Orthorhombic TlTiV2F10 from first principles

The starting structure is that of NaTi3F10 (Fdd2), with the Ti on one of its sites replaced by V, and Na replaced by Tl.

VASP relaxed the atoms and the lattice in PBE+U, with PBE PAW potentials (F, Ti_pv, V_pv, Tl_d), a 520 eV cutoff, Gaussian smearing of 0.05 eV, U = 3.25 eV on V d and 4×4×4 k-points along the computed cell's own vectors. r2SCAN was run once at that geometry, with no U, from the same starting spins. The spins are collinear and spin–orbit coupling is left out, so no moment has an orbital part. An atom's moment is the part within a sphere round it, so the atoms' moments needn't add up to the cell's. In a test, such moments on V to Ni lay typically 0.2 to 0.4 μB from measured ordered moments. In a test, a search of spin orders like the one below ended with antiparallel spins for three in four known antiferromagnets, and with parallel ones for seven in eight ferromagnets.

Computing times, on virtual CPUs of a shared Intel Xeon server
Method | k-points | Work | Runs | Total CPU time
PBE+U (VASP) | 4×4×4 | 1 cell of 28 atoms, relaxed | 8 | 47 h
r2SCAN (VASP) | 4×4×4 | 1 cell of 28 atoms, fixed geometry | 1 | 23 h
A total includes any relaxation, mostly from another method's geometry, and further runs for band edges, spin states, other properties or references, whose cells and meshes can differ.

In a metal, r2SCAN tends to overstate moments. The PBE+U formation energy is against the pure elements, each relaxed by the same method but with no U on V. It includes the fitted corrections of Wang et al. (2021) that the Materials Project uses: −0.462 eV for each F and −1.700 eV for each V. In a test on known compounds, such values lay typically 0.05 eV per atom from measured enthalpies, and over 0.18 in one case of ten. It doesn't show whether the crystal is stable against other compounds.

The crystal is orthorhombic (Fdd2). Its 28-atom cell in JSON:
{"lattice_angstrom": [[0.0, 8.2707, 3.8671], [6.8094, 0.0, 3.8671], [6.8094, 8.2707, 0.0]], "species": ["F", "F", "F", "F", "F", "F", "F", "F", "F", "F", "F", "F", "F", "F", "F", "F", "F", "F", "F", "F", "Ti", "Ti", "V", "V", "V", "V", "Tl", "Tl"], "fractional": [[0.1004, 0.7783, 0.196], [0.7783, 0.1004, 0.9252], [0.3248, 0.054, 0.4717], [0.054, 0.3248, 0.1496], [0.2228, 0.7531, 0.8184], [0.7531, 0.2228, 0.2057], [0.0443, 0.4316, 0.4969], [0.4316, 0.0443, 0.0272], [0.6768, 0.4858, 0.8093], [0.4858, 0.6768, 0.028], [0.222, 0.4407, 0.7642], [0.4407, 0.222, 0.5732], [0.6316, 0.3913, 0.607], [0.3913, 0.6316, 0.3701], [0.8799, 0.643, 0.8587], [0.643, 0.8799, 0.6184], [0.0372, 0.8185, 0.4747], [0.8185, 0.0372, 0.6696], [0.5804, 0.7753, 0.4315], [0.7753, 0.5804, 0.2128], [0.5065, 0.5065, 0.4935], [0.7565, 0.7565, 0.7435], [0.2533, 0.7344, 0.2626], [0.7344, 0.2533, 0.7496], [0.5004, 0.9874, 0.5156], [0.9874, 0.5004, 0.9967], [0.0107, 0.0107, 0.9893], [0.2607, 0.2607, 0.2393]]}

Spin moments in μB, in the same order of atoms:
PBE+U: 0.01 0.01 −0.01 −0.01 −0.01 −0.01 0.01 0.01 0.00 0.00 0.00 0.00 0.01 0.01 −0.01 −0.01 0.00 0.00 0.00 0.00 −0.52 0.52 −2.10 −2.10 2.10 2.10 0.00 0.00
r2SCAN: 0.00 0.00 0.00 0.00 0.00 0.00 0.00 0.00 −0.01 −0.01 0.01 0.01 0.01 0.01 −0.01 −0.01 −0.01 −0.01 0.01 0.01 −0.50 0.50 −2.06 −2.06 2.06 2.06 0.00 0.00

Net spin moment of the 28-atom cell: PBE+U gives 0.00 μB, r2SCAN gives 0.00 μB
Formation energy: PBE+U gives −3.171 eV/atom
Volume: PBE+U gives 15.56 Å³ per atom

In PBE+U the state given has antiparallel spins that cancel, and no gap or one of under 0.1 eV. Its spins started with sizes of 0.6 μB on Ti and 3 μB on V. The crystal was first relaxed from a start with parallel spins, and two other patterns of signs were then tried at that geometry. The lower lay 1 meV per atom of Ti or V below the first state, so it was relaxed in its turn and is the one given. The first had parallel spins, with a net moment of 10.00 μB for this cell. So small a difference leaves the true order open. The relaxation kept the symmetry of the atoms and their starting spins. Any distortions of under 0.02 Å were then averaged out.